Relaxed structures: Fe5CoPd3Pt

In Fe5CoPd3Pt, every Fe atom was replaced by Mn, Cu or Ru. Each began in the structure of Fe5CoPd3Pt, and the atoms and the lattice relaxed within its symmetry.

Fe5CoPd3Pt (Pmm2), spin-polarized, relaxed in PBEsol:
{"group": "Pmm2", "cell": {"a": 2.66, "b": 3.628, "c": 13.284}, "sites": [["Co", "1d", 0.5, 0.5, 0.5003], ["Fe", "1a", 0, 0, 0.0004], ["Fe", "1a", 0, 0, 0.2043], ["Fe", "1a", 0, 0, 0.4114], ["Fe", "1a", 0, 0, 0.5889], ["Fe", "1a", 0, 0, 0.7949], ["Pd", "1d", 0.5, 0.5, 0.3074], ["Pd", "1d", 0.5, 0.5, 0.6936], ["Pd", "1d", 0.5, 0.5, 0.8973], ["Pt", "1d", 0.5, 0.5, 0.1016]]}

Ru5CoPd3Pt (Pmm2), spin-polarized, relaxed in r2SCAN (doubtful):
{"group": "Pmm2", "cell": {"a": 2.685, "b": 3.861, "c": 13.409}, "sites": [["Co", "1d", 0.5, 0.5, 0.5004], ["Pd", "1d", 0.5, 0.5, 0.3073], ["Pd", "1d", 0.5, 0.5, 0.6938], ["Pd", "1d", 0.5, 0.5, 0.8966], ["Pt", "1d", 0.5, 0.5, 0.1022], ["Ru", "1a", 0, 0, 0.2018], ["Ru", "1a", 0, 0, 0.4092], ["Ru", "1a", 0, 0, 0.5912], ["Ru", "1a", 0, 0, 0.7986], ["Ru", "1a", 0, 0, 0.9989]]}

Ru5CoPd3Pt (Pmm2), held on the lattice of Fe5CoPd3Pt, spin-polarized, relaxed in PBEsol:
{"group": "Pmm2", "cell": {"a": 2.66, "b": 3.628, "c": 13.284}, "sites": [["Co", "1d", 0.5, 0.5, 0.5003], ["Pd", "1d", 0.5, 0.5, 0.3079], ["Pd", "1d", 0.5, 0.5, 0.6932], ["Pd", "1d", 0.5, 0.5, 0.8965], ["Pt", "1d", 0.5, 0.5, 0.1022], ["Ru", "1a", 0, 0, 0.2033], ["Ru", "1a", 0, 0, 0.4095], ["Ru", "1a", 0, 0, 0.5912], ["Ru", "1a", 0, 0, 0.7972], ["Ru", "1a", 0, 0, 0.9987]]}

Ru5CoPd3Pt (Pmm2), held on the lattice of Fe5CoPd3Pt, spin-polarized, relaxed in r2SCAN (doubtful):
{"group": "Pmm2", "cell": {"a": 2.735, "b": 3.577, "c": 13.662}, "sites": [["Co", "1d", 0.5, 0.5, 0.5004], ["Pd", "1d", 0.5, 0.5, 0.3074], ["Pd", "1d", 0.5, 0.5, 0.6939], ["Pd", "1d", 0.5, 0.5, 0.8966], ["Pt", "1d", 0.5, 0.5, 0.1019], ["Ru", "1a", 0, 0, 0.2023], ["Ru", "1a", 0, 0, 0.4101], ["Ru", "1a", 0, 0, 0.5903], ["Ru", "1a", 0, 0, 0.7981], ["Ru", "1a", 0, 0, 0.999]]}
